Relaxed structures: Hf4ZnN2

One point defect at a time was put into Hf4ZnN2: Zn vacancy; Hf-on-Zn antisite; Hf vacancy (3-fold site). The perfect cell has 28 atoms. Its lattice was held, and the atoms relaxed.

Hf4ZnN2 (P21/m), relaxed in r2SCAN:
{"group": "P2_1/m", "cell": {"a": 3.303, "b": 11.417, "c": 5.763, "beta": 106.65}, "sites": [["Hf", "2a", 0, 0, 0], ["Hf", "2e", 0.423, 0.25, 0.8456], ["Hf", "4f", 0.2617, 0.6069, 0.5238], ["N", "4f", 0.367, 0.0612, 0.7342], ["Zn", "2e", 0.1111, 0.25, 0.2222]]}

Hf4ZnN2 (P21/m), relaxed in PBEsol:
{"group": "P2_1/m", "cell": {"a": 3.281, "b": 11.371, "c": 5.724, "beta": 106.66}, "sites": [["Hf", "2a", 0, 0, 0], ["Hf", "2e", 0.4227, 0.75, 0.8456], ["Hf", "4f", 0.2613, 0.1066, 0.5222], ["N", "4f", 0.3672, 0.5612, 0.7343], ["Zn", "2e", 0.1117, 0.75, 0.2235]]}

A neutral Zn vacancy in Hf4ZnN2 (P21/m), 28-atom cell, relaxed in r2SCAN:
27
Lattice="1.6514 5.5208 0 -6.6057 0 0 3.3029 0 11.4166" pbc="T T T"
Hf -4.951 5.517 0.011
N 0.009 4.019 0.716
N -3.309 4.081 0.719
Hf -4.9 2.632 1.298
Hf -1.713 2.612 1.283
Zn -0.02 1.255 2.854
Hf -0.09 4.758 2.854
Hf -3.182 4.86 2.854
Hf -1.713 2.612 4.425
Hf 1.706 2.632 4.411
N 0.009 4.019 4.992
N -3.309 4.081 4.989
Hf 1.654 5.517 5.698
Hf -1.65 5.491 5.763
N -1.642 1.452 6.396
N 1.641 1.463 6.389
Hf -3.306 2.871 6.902
Hf 0.001 2.868 6.888
Hf -1.652 0.845 8.562
Hf 1.651 0.845 8.562
Zn -1.652 4.262 8.561
Zn 1.651 4.262 8.564
Hf -0.003 2.871 10.222
Hf 3.303 2.868 10.237
N -1.661 1.463 10.735
N 1.66 1.452 10.729
Hf 1.653 5.491 11.361

A neutral Zn vacancy in Hf4ZnN2 (P21/m), 28-atom cell, relaxed in PBEsol:
27
Lattice="1.6407 5.4838 0 -6.5627 0 0 3.2813 0 11.3706" pbc="T T T"
Hf 1.642 5.479 0.011
N 0.005 3.994 0.717
N -3.285 4.054 0.721
Hf -4.872 2.624 1.289
Hf -1.698 2.601 1.275
Zn -0.019 1.248 2.843
Hf -0.092 4.729 2.843
Hf -3.162 4.825 2.843
Hf -1.698 2.601 4.411
Hf 1.691 2.624 4.396
N 0.005 3.994 4.968
N -3.285 4.054 4.965
Hf -1.638 5.453 5.741
Hf 1.642 5.479 5.674
N -1.634 1.443 6.368
N 1.634 1.452 6.36
Hf -3.285 2.846 6.869
Hf 0.002 2.841 6.857
Hf -1.64 0.842 8.528
Hf 1.641 0.842 8.528
Zn -1.641 4.228 8.526
Zn 1.64 4.228 8.53
Hf -0.003 2.846 10.187
Hf 3.283 2.841 10.199
N 1.647 1.443 10.688
N -1.648 1.452 10.696
Hf 1.643 5.453 11.315

A neutral Hf-on-Zn antisite in Hf4ZnN2 (P21/m), 28-atom cell, relaxed in r2SCAN:
28
Lattice="1.6514 5.5208 0 -6.6057 0 0 3.3029 0 11.4166" pbc="T T T"
Hf -6.596 0.012 0.012
Hf -3.304 0.013 0.031
N -3.313 4.062 0.609
N 0.017 4.062 0.633
Hf -4.959 2.617 1.188
Hf -1.657 2.639 1.183
Hf -3.31 1.108 2.854
Zn -0.01 1.228 2.854
Hf -3.388 4.573 2.854
Hf 0.088 4.6 2.854
Hf -1.657 2.639 4.525
Hf 1.647 2.617 4.52
N -3.313 4.062 5.099
N 0.017 4.062 5.075
Hf -3.304 0.013 5.677
Hf 0.01 0.012 5.696
N -1.653 1.491 6.443
N 1.654 1.496 6.454
Hf -3.307 2.906 6.981
Hf 0.003 2.898 6.955
Hf -1.651 0.853 8.557
Hf 1.652 0.853 8.568
Zn -1.651 4.321 8.565
Zn 1.652 4.321 8.56
Hf -0.004 2.906 10.144
Hf 3.306 2.898 10.17
N -1.649 1.496 10.671
N 1.65 1.491 10.682

A neutral Hf-on-Zn antisite in Hf4ZnN2 (P21/m), 28-atom cell, relaxed in PBEsol:
28
Lattice="1.6407 5.4838 0 -6.5627 0 0 3.2813 0 11.3706" pbc="T T T"
Hf -3.283 0.012 0.017
N -3.291 4.035 0.624
N 0.016 4.036 0.643
Hf -4.929 2.608 1.176
Hf -1.642 2.63 1.175
Hf -3.288 1.11 2.843
Zn -0.008 1.227 2.843
Hf -3.363 4.548 2.843
Hf 0.086 4.57 2.843
Hf -1.642 2.63 4.511
Hf 1.634 2.608 4.509
N 0.016 4.036 5.042
N -3.291 4.035 5.061
Hf -3.283 0.012 5.668
Hf 0.009 0.013 5.687
N -1.641 1.477 6.412
N 1.642 1.481 6.423
Hf -3.284 2.878 6.943
Hf 0.002 2.873 6.924
Hf -1.64 0.849 8.522
Hf 1.641 0.849 8.533
Zn -1.64 4.284 8.53
Zn 1.641 4.284 8.526
Hf -0.002 2.878 10.113
Hf 3.283 2.873 10.132
N -1.64 1.481 10.633
N 1.64 1.477 10.644
Hf -3.273 0.013 11.369

A neutral Hf vacancy (3-fold site) in Hf4ZnN2 (P21/m), 28-atom cell, relaxed in r2SCAN:
27
Lattice="1.6514 5.5208 0 -6.6057 0 0 3.3029 0 11.4166" pbc="T T T"
Hf -6.602 0.003 0.001
N -0.002 4.047 0.693
N -3.297 4.055 0.686
Hf -4.936 2.621 1.243
Hf -1.667 2.657 1.233
Hf -3.327 4.723 2.83
Zn -3.261 1.246 2.9
Zn -0.048 1.298 2.938
Hf 0.016 4.635 2.875
Hf 1.723 2.643 4.595
Hf -1.741 2.684 4.633
N -3.307 4.129 4.964
N -0.005 4.028 5.065
Hf -3.311 0.084 5.732
Hf 1.665 5.477 5.683
N -1.573 1.383 6.394
N 1.564 1.414 6.388
Hf -0.021 2.829 6.971
Zn -1.903 4.197 8.378
Zn 1.888 4.193 8.41
Hf -1.664 0.743 8.532
Hf 1.7 0.955 8.526
Hf -0.017 2.952 10.121
Hf 3.332 2.869 10.24
N -1.62 1.478 10.723
N 1.64 1.508 10.746
Hf 0.003 0.036 11.405

A neutral Hf vacancy (3-fold site) in Hf4ZnN2 (P21/m), 28-atom cell, relaxed in PBEsol:
27
Lattice="1.6407 5.4838 0 -6.5627 0 0 3.2813 0 11.3706" pbc="T T T"
Hf 0.002 0.006 0.005
N -3.278 4.031 0.681
N 0 4.021 0.693
Hf -4.905 2.61 1.23
Hf -1.656 2.647 1.222
Hf -3.305 4.691 2.818
Zn -3.239 1.247 2.887
Zn -0.047 1.297 2.929
Hf 0.016 4.604 2.867
Hf 1.709 2.63 4.581
Hf -1.727 2.666 4.621
N -0.003 4.005 5.046
N -3.284 4.101 4.954
Hf -3.292 0.075 5.704
Hf 1.656 5.441 5.658
N -1.573 1.383 6.382
N 1.567 1.414 6.371
Hf -0.017 2.808 6.938
Zn -1.897 4.154 8.334
Zn 1.877 4.162 8.375
Hf -1.654 0.732 8.492
Hf 1.691 0.943 8.489
Hf -0.017 2.922 10.088
Hf 3.308 2.844 10.203
N -1.611 1.463 10.671
N 1.627 1.496 10.695
Hf 0.005 0.034 11.36
